Relaxed structures: Ru5Co3Ge2Si6

The amount of Ni in Ru5Co3Ge2Si6 was varied, by putting it in place of one Si atom (site 4 of 6) in cells of 32 and 16 atoms. In each cell the atoms and the lattice relaxed.

Ru5Co3Ge2Si6 (P4mm), spin-polarized, relaxed in r2SCAN (doubtful):
{"group": "P4mm", "cell": {"a": 2.9, "c": 23.031}, "sites": [["Co", "1a", 0, 0, 0.6284], ["Co", "1a", 0, 0, 0.7557], ["Co", "1a", 0, 0, 0.9971], ["Ge", "1b", 0.5, 0.5, 0.4397], ["Ge", "1b", 0.5, 0.5, 0.6917], ["Ru", "1a", 0, 0, 0.1179], ["Ru", "1a", 0, 0, 0.2448], ["Ru", "1a", 0, 0, 0.371], ["Ru", "1a", 0, 0, 0.5091], ["Ru", "1a", 0, 0, 0.8759], ["Si", "1b", 0.5, 0.5, 0.0544], ["Si", "1b", 0.5, 0.5, 0.1818], ["Si", "1b", 0.5, 0.5, 0.309], ["Si", "1b", 0.5, 0.5, 0.571], ["Si", "1b", 0.5, 0.5, 0.8124], ["Si", "1b", 0.5, 0.5, 0.9399]]}

Ru5Co3Ge2Si6 (P4mm), spin-polarized, relaxed in HSE06 (doubtful):
{"group": "P4mm", "cell": {"a": 2.898, "c": 22.872}, "sites": [["Co", "1a", 0, 0, 0.6277], ["Co", "1a", 0, 0, 0.7549], ["Co", "1a", 0, 0, 0.9975], ["Ge", "1b", 0.5, 0.5, 0.4397], ["Ge", "1b", 0.5, 0.5, 0.6913], ["Ru", "1a", 0, 0, 0.1186], ["Ru", "1a", 0, 0, 0.2455], ["Ru", "1a", 0, 0, 0.3719], ["Ru", "1a", 0, 0, 0.5081], ["Ru", "1a", 0, 0, 0.8757], ["Si", "1b", 0.5, 0.5, 0.0551], ["Si", "1b", 0.5, 0.5, 0.1824], ["Si", "1b", 0.5, 0.5, 0.3095], ["Si", "1b", 0.5, 0.5, 0.5703], ["Si", "1b", 0.5, 0.5, 0.8122], ["Si", "1b", 0.5, 0.5, 0.9397]]}

Ni substituting for Si (site 4 of 6) in Ru5Co3Ge2Si6 (P4mm), 8.33% Ni, spin-polarized, relaxed in PBEsol:
32
Lattice="-2.9047 2.9047 0 -2.9047 -2.9047 0 2.9047 0 22.6104" pbc="T T T"
Si -1.452 -1.452 1.182
Si -1.452 1.452 1.179
Ru -2.905 0 2.633
Ru 0 0 2.633
Si -1.452 -1.452 4.11
Si -1.452 1.452 4.105
Ru -2.905 0 5.54
Ru 0 0 5.54
Si -1.452 -1.452 7.04
Si -1.452 1.452 7.021
Ru -2.905 0 8.428
Ru 0 0 8.428
Ge -1.452 1.452 10.007
Ge -1.452 -1.452 10.08
Ru -2.905 0 11.52
Ru 0 0 11.52
Ni -1.452 -1.452 13.019
Si -1.452 1.452 12.954
Co -2.905 0 14.313
Co 0 0 14.313
Ge -1.452 -1.452 15.526
Ge -1.452 1.452 15.637
Co -2.905 0 17.033
Co 0 0 17.033
Si -1.452 -1.452 18.273
Si -1.452 1.452 18.307
Ru -2.905 0 19.775
Ru 0 0 19.775
Si -1.452 -1.452 21.21
Si -1.452 1.452 21.218
Co -2.905 0 22.512
Co 0 0 22.512

Ni substituting for Si (site 4 of 6) in Ru5Co3Ge2Si6 (P4mm), 8.33% Ni, spin-polarized, relaxed in r2SCAN (doubtful):
32
Lattice="-2.9031 2.9031 0 -2.9031 -2.9031 0 2.9031 0 22.9599" pbc="T T T"
Si -1.452 -1.452 1.253
Si -1.452 1.452 1.252
Ru -2.903 0 2.706
Ru 0 0 2.706
Si -1.452 -1.452 4.186
Si -1.452 1.452 4.183
Ru -2.903 0 5.62
Ru 0 0 5.62
Si -1.452 -1.452 7.125
Si -1.452 1.452 7.108
Ru -2.903 0 8.517
Ru 0 0 8.517
Ge -1.452 1.452 10.111
Ge -1.452 -1.452 10.183
Ru -2.903 0 11.628
Ru 0 0 11.628
Si -1.452 1.452 13.074
Ni -1.452 -1.452 13.181
Co -2.903 0 14.453
Co 0 0 14.453
Ge -1.452 -1.452 15.817
Ge -1.452 1.452 15.889
Co -2.903 0 17.348
Co 0 0 17.348
Si -1.452 -1.452 18.626
Si -1.452 1.452 18.637
Ru -2.903 0 20.111
Ru 0 0 20.111
Si -1.452 -1.452 21.567
Si -1.452 1.452 21.57
Co -2.903 0 22.894
Co 0 0 22.894

Ni substituting for Si (site 4 of 6) in Ru5Co3Ge2Si6 (P4mm), 16.7% Ni, spin-polarized, relaxed in PBEsol:
16
Lattice="2.904 0 0 0 2.904 0 0 0 22.6122" pbc="T T T"
Si 1.452 1.452 1.181
Ru 0 0 2.632
Si 1.452 1.452 4.111
Ru 0 0 5.538
Si 1.452 1.452 7.041
Ru 0 0 8.425
Ge 1.452 1.452 10.064
Ru 0 0 11.503
Ni 1.452 1.452 12.994
Co 0 0 14.342
Ge 1.452 1.452 15.544
Co 0 0 17.044
Si 1.452 1.452 18.283
Ru 0 0 19.778
Si 1.452 1.452 21.215
Co 0 0 22.511

Ni substituting for Si (site 4 of 6) in Ru5Co3Ge2Si6 (P4mm), 16.7% Ni, spin-polarized, relaxed in r2SCAN (doubtful):
16
Lattice="2.9028 0 0 0 2.9028 0 0 0 22.9335" pbc="T T T"
Si 1.451 1.451 1.244
Ru 0 0 2.702
Si 1.451 1.451 4.184
Ru 0 0 5.609
Si 1.451 1.451 7.123
Ru 0 0 8.5
Ge 1.451 1.451 10.162
Ru 0 0 11.582
Ni 1.451 1.451 13.147
Co 0 0 14.481
Ge 1.451 1.451 15.802
Co 0 0 17.327
Si 1.451 1.451 18.587
Ru 0 0 20.087
Si 1.451 1.451 21.534
Co 0 0 22.862

Ni substituting for Si (site 4 of 6) in Ru5Co3Ge2Si6 (P4mm), 16.7% Ni, spin-polarized, relaxed in HSE06 (doubtful):
16
Lattice="2.904 0 0 0 2.904 0 0 0 22.9748" pbc="T T T"
Si 1.452 1.452 1.285
Ru 0 0 2.718
Si 1.452 1.452 4.202
Ru 0 0 5.611
Si 1.452 1.452 7.115
Ru 0 0 8.485
Ge 1.452 1.452 10.124
Ru 0 0 11.533
Ni 1.452 1.452 13.105
Co 0 0 14.403
Ge 1.452 1.452 15.914
Co 0 0 17.399
Si 1.452 1.452 18.692
Ru 0 0 20.158
Si 1.452 1.452 21.614
Co 0 0 22.93
